Relaxed structures: Mg2ZnO3

Films of Mg2ZnO3 with (010) faces were cut to different thicknesses. Each has the bulk's composition, and bare surfaces. The in-plane lattice was held at the bulk's, and all atoms relaxed.

The (010) surface of Mg2ZnO3 (Immm), 4.2 Å film, relaxed in PBEsol (VASP):
12
Lattice="8.9696 0 0 0 2.9964 0 0 0 15.1144" pbc="T T F"
O 0 0 6.411
O 2.977 0 6.493
O 5.993 0 6.493
Mg 1.487 1.498 6.526
Mg 7.483 1.498 6.526
Zn 4.485 1.498 6.558
Zn 0 0 8.557
Mg 2.998 0 8.588
Mg 5.971 0 8.588
O 1.508 1.498 8.621
O 7.462 1.498 8.621
O 4.485 1.498 8.703

The (010) surface of Mg2ZnO3 (Immm), 6.3 Å film, relaxed in PBEsol (VASP):
18
Lattice="8.9696 0 0 0 2.9964 0 0 0 17.2288" pbc="T T F"
O 0 0 6.466
O 2.976 0 6.479
O 5.994 0 6.479
Mg 1.493 1.498 6.541
Zn 4.485 1.498 6.495
Mg 7.477 1.498 6.541
Zn 0 0 8.614
Mg 3.022 0 8.614
Mg 5.947 0 8.614
O 1.544 1.498 8.614
O 4.485 1.498 8.614
O 7.426 1.498 8.614
O 2.976 0 10.75
O 5.994 0 10.75
Mg 1.493 1.498 10.687
Zn 4.485 1.498 10.734
Mg 7.477 1.498 10.687
O 0 0 10.763

The (010) surface of Mg2ZnO3 (Immm), 8.5 Å film, relaxed in PBEsol (VASP):
24
Lattice="8.9696 0 0 0 2.9964 0 0 0 19.3432" pbc="T T F"
O 0 0 6.445
O 2.981 0 6.486
O 5.988 0 6.486
Mg 1.498 1.498 6.537
Zn 4.485 1.498 6.508
Mg 7.472 1.498 6.537
Zn 0 0 8.575
Mg 3.014 0 8.623
Mg 5.956 0 8.623
O 1.54 1.498 8.61
O 4.485 1.498 8.646
O 7.43 1.498 8.61
O 0 0 10.698
O 2.945 0 10.734
O 6.025 0 10.734
Mg 1.471 1.498 10.721
Mg 7.499 1.498 10.721
Zn 4.485 1.498 10.768
Zn 0 0 12.835
Mg 2.987 0 12.807
Mg 5.982 0 12.807
O 1.504 1.498 12.858
O 4.485 1.498 12.898
O 7.466 1.498 12.858
